Relaxed structures: Ge3SSeTe

In Ge3SSeTe, every Ge atom was replaced by Sn or Pb. Each began in the structure of Ge3SSeTe, and the atoms and the lattice relaxed within its symmetry.

Sn3SSeTe (I4mm), held on the lattice of Ge3SSeTe, relaxed in PBEsol (Quantum ESPRESSO):
{"group": "I4mm", "cell": {"a": 3.985, "c": 17.088}, "sites": [["S", "2a", 0, 0, 0.836], ["Se", "2a", 0, 0, 0.1625], ["Sn", "2a", 0, 0, 0.3287], ["Sn", "2a", 0, 0, 0.6764], ["Sn", "2a", 0, 0, 0.9934], ["Te", "2a", 0, 0, 0.503]]}
